Cubic ZrRuAl2 from first principles

ZrRuAl2 was built from TiRuAl2 (F-43m) by replacing Ti by Zr.

VASP relaxed the cell in r2SCAN, with PBE PAW potentials (Al, Zr_sv, Ru_pv), a 450 eV cutoff, Gaussian smearing of 0.02 eV. That geometry also served for G0W0@r2SCAN (VASP).

Computing times, on virtual CPUs of a shared Intel Xeon server
Method | k-points | One run
r2SCAN (VASP) | 8×8×8 | not given
GLLB-SC (GPAW) | 8×8×8 | 24 s on 2 CPUs
G0W0@r2SCAN (VASP) | 6×6×6 | not given
PBEsol+DMFT (w2dynamics) | 16×16×16 | not given
One run is the wall time to compute the 4-atom cell from scratch, at fixed geometry with those k-points, plus any analysis of its bands, orbitals and charges, which differs between methods. DMFT's k-points and times are for primitive cells, which can have fewer atoms, and one run covers its bands and all the iterations of its loop.

The G0W0@r2SCAN gap is rough, as its basis and k-mesh aren't fully converged. A mobility here is the drift mobility that phonons alone allow, with no impurities, defects or alloy disorder; a Hall mobility can be 0.6 to 2 times that. It is from the Boltzmann equation at the r2SCAN geometry, with bands fitted to a separate HSE06 run and spin–orbit coupling added. The phonons and couplings are PBEsol's, as the program for them takes no meta-GGA. The phonons are adjusted to match the speeds of sound and zone-centre vibrations of r2SCAN (VASP), and PBEsol's permittivity is lowered by a rule tuned to measured ones. In tests with r2SCAN the mobility was 0.7 to 1.2 times the highest measured one for the purest crystals (Si, Ge, GaAs and InP). Across 33 crystals this ratio was typically 1.3, as it was with PBEsol, and between 0.8 and 5 in four cases out of five. A change of under about 10% can be numerical. For electrons, two kinds of valley lie so close in energy that HSE06's usual error could change the mobility greatly.

Cubic, F-43m (No. 216), with a = 6.333 Å
Al 4b (0, 0, 1/2), 4d (1/4, 1/4, 3/4)
Zr 4a (0, 0, 0)
Ru 4c (1/4, 1/4, 1/4)

At 0 K, r2SCAN finds no imaginary vibration at the zone centre.

Method | Band gap (eV) | Formation energy (eV/atom) | Volume per atom (Å³) | Electron mobility at 300 K (mean over directions), in cm²/(V s)
r2SCAN | 0.45 | −0.580 | 15.87 | 205
G0W0@r2SCAN | 0.28 | n/a | n/a | n/a

In r2SCAN the gap is direct; the valence edge is mainly Ru d and Zr d; the conduction edge is mainly Al s and Zr d. RPA@r2SCAN in the program VASP has no result, as it didn't converge within the allowed steps. Dynamical mean-field theory (PBEsol+DMFT in w2dynamics; U = 4.7 eV and J = 0.62 eV on Ru d) describes the paramagnet at 600 K. Such results depend on U and J, and a gap is typically 0.6 eV off. The paramagnet is an insulator, whose states are 36% Ru d just below the gap and 40% just above. It has a gap of about 0.3 eV and no large unscreened d moment.